Relaxed structures: Hf2Zr2NbN5

Biaxial strain was applied to Hf2Zr2NbN5 in the (0001) plane. Positive strain is tensile. The atoms and the rest of the lattice relaxed, so that the only stress is the imposed one.

Hf2Zr2NbN5 (R3m), -1.5% biaxial strain in the (0001) plane, relaxed in PBE:
{"group": "R3m", "cell": {"a": 3.169, "c": 39.729}, "sites": [["Hf", "3a", 0, 0, 0.0017], ["Hf", "3a", 0, 0, 0.6005], ["N", "3a", 0, 0, 0.0984], ["N", "3a", 0, 0, 0.3012], ["N", "3a", 0, 0, 0.4988], ["N", "3a", 0, 0, 0.6999], ["N", "3a", 0, 0, 0.9016], ["Nb", "3a", 0, 0, 0.3997], ["Zr", "3a", 0, 0, 0.1999], ["Zr", "3a", 0, 0, 0.7984]]}

Hf2Zr2NbN5 (R3m), -3% biaxial strain in the (0001) plane, relaxed in PBE:
{"group": "R3m", "cell": {"a": 3.121, "c": 40.318}, "sites": [["Hf", "3a", 0, 0, 0.0013], ["Hf", "3a", 0, 0, 0.6005], ["N", "3a", 0, 0, 0.0984], ["N", "3a", 0, 0, 0.3011], ["N", "3a", 0, 0, 0.4989], ["N", "3a", 0, 0, 0.6998], ["N", "3a", 0, 0, 0.9016], ["Nb", "3a", 0, 0, 0.3997], ["Zr", "3a", 0, 0, 0.1999], ["Zr", "3a", 0, 0, 0.7988]]}

Hf2Zr2NbN5 (R3m), -4.5% biaxial strain in the (0001) plane, relaxed in PBE:
{"group": "R3m", "cell": {"a": 3.073, "c": 40.894}, "sites": [["Hf", "3a", 0, 0, 0.3994], ["Hf", "3a", 0, 0, 0.999], ["N", "3a", 0, 0, 0.0985], ["N", "3a", 0, 0, 0.3002], ["N", "3a", 0, 0, 0.501], ["N", "3a", 0, 0, 0.699], ["N", "3a", 0, 0, 0.9015], ["Nb", "3a", 0, 0, 0.6004], ["Zr", "3a", 0, 0, 0.2009], ["Zr", "3a", 0, 0, 0.8001]]}

Hf2Zr2NbN5 (R3m), -4.5% biaxial strain in the (0001) plane, other dimensions held, relaxed in PBE:
{"group": "R3m", "cell": {"a": 3.073, "c": 39.193}, "sites": [["Hf", "3a", 0, 0, 0.3994], ["Hf", "3a", 0, 0, 0.9987], ["N", "3a", 0, 0, 0.0986], ["N", "3a", 0, 0, 0.2999], ["N", "3a", 0, 0, 0.501], ["N", "3a", 0, 0, 0.6989], ["N", "3a", 0, 0, 0.9017], ["Nb", "3a", 0, 0, 0.6003], ["Zr", "3a", 0, 0, 0.2013], ["Zr", "3a", 0, 0, 0.8001]]}
